Relaxed structures: Nb2CAs

The amount of N in Nb2CAs was varied, by putting it in place of one C atom in cells of 32 and 16 atoms. In each cell the atoms and the lattice relaxed.

N substituting for C in Nb2CAs (P63/mmc), 12.5% N, relaxed in r2SCAN (VASP):
{"group": "P-3m1", "cell": {"a": 6.686, "c": 11.856}, "sites": [["As", "2d", "1/3", "2/3", 0.2515], ["As", "6i", 0.1663, 0.3326, 0.7497], ["C", "1a", 0, 0, 0], ["C", "3e", 0, 0.5, 0], ["C", "3f", 0, 0.5, 0.5], ["N", "1b", 0, 0, 0.5], ["Nb", "2d", "1/3", "2/3", 0.5948], ["Nb", "2d", "1/3", "2/3", 0.9057], ["Nb", "6i", 0.1664, 0.3328, 0.0943], ["Nb", "6i", 0.1674, 0.3348, 0.4073]]}

N substituting for C in Nb2CAs (P63/mmc), 12.5% N, relaxed in PBEsol (Quantum ESPRESSO):
{"group": "P-3m1", "cell": {"a": 6.596, "c": 11.903}, "sites": [["As", "2d", "1/3", "2/3", 0.2514], ["As", "6i", 0.1663, 0.3327, 0.7498], ["C", "1a", 0, 0, 0], ["C", "3e", 0, 0.5, 0], ["C", "3f", 0, 0.5, 0.5], ["N", "1b", 0, 0, 0.5], ["Nb", "2d", "1/3", "2/3", 0.5951], ["Nb", "2d", "1/3", "2/3", 0.9052], ["Nb", "6i", 0.1666, 0.3331, 0.0946], ["Nb", "6i", 0.1668, 0.3336, 0.4067]]}

N substituting for C in Nb2CAs (P63/mmc), 12.5% N, relaxed in AM05 (VASP):
{"group": "P-3m1", "cell": {"a": 6.596, "c": 11.959}, "sites": [["As", "2d", "1/3", "2/3", 0.2512], ["As", "6i", 0.1663, 0.3326, 0.7498], ["C", "1a", 0, 0, 0], ["C", "3e", 0, 0.5, 0], ["C", "3f", 0, 0.5, 0.5], ["N", "1b", 0, 0, 0.5], ["Nb", "2d", "1/3", "2/3", 0.5954], ["Nb", "2d", "1/3", "2/3", 0.905], ["Nb", "6i", 0.1665, 0.3331, 0.0948], ["Nb", "6i", 0.1671, 0.3341, 0.4064]]}

N substituting for C in Nb2CAs (P63/mmc), 25% N, relaxed in r2SCAN (VASP):
16
Lattice="3.3451 0 0 -1.6725 2.8969 0 0 0 23.6662" pbc="T T T"
C 0 0 0.026
Nb 0 1.931 1.135
As 1.673 0.966 2.997
Nb 0 1.931 4.86
N 0 0 5.917
Nb 1.673 0.966 6.973
As 0 1.931 8.836
Nb 1.673 0.966 10.698
C 0 0 11.807
Nb 0 1.931 12.931
As 1.673 0.966 14.78
Nb 0 1.931 16.635
C 0 0 17.75
Nb 1.673 0.966 18.865
As 0 1.931 20.719
Nb 1.673 0.966 22.568

N substituting for C in Nb2CAs (P63/mmc), 25% N, relaxed in PBEsol (Quantum ESPRESSO):
16
Lattice="3.2898 0 0 -1.6449 2.849 0 0 0 23.8799" pbc="T T T"
C 0 0 0.015
Nb 0 1.899 1.136
As 1.645 0.95 3.015
Nb 0 1.899 4.888
N 0 0 5.97
Nb 1.645 0.95 7.052
As 0 1.899 8.925
Nb 1.645 0.95 10.804
C 0 0 11.925
Nb 0 1.899 13.065
As 1.645 0.95 14.921
Nb 0 1.899 16.78
C 0 0 17.91
Nb 1.645 0.95 19.04
As 0 1.899 20.899
Nb 1.645 0.95 22.755

N substituting for C in Nb2CAs (P63/mmc), 25% N, relaxed in AM05 (VASP):
16
Lattice="3.2898 0 0 -1.6449 2.849 0 0 0 24.0006" pbc="T T T"
C 0 0 0.012
Nb 0 1.899 1.141
As 1.645 0.95 3.026
Nb 0 1.899 4.905
N 0 0 6
Nb 1.645 0.95 7.096
As 0 1.899 8.975
Nb 1.645 0.95 10.859
C 0 0 11.988
Nb 0 1.899 13.136
As 1.645 0.95 14.997
Nb 0 1.899 16.862
C 0 0 18
Nb 1.645 0.95 19.139
As 0 1.899 21.004
Nb 1.645 0.95 22.865
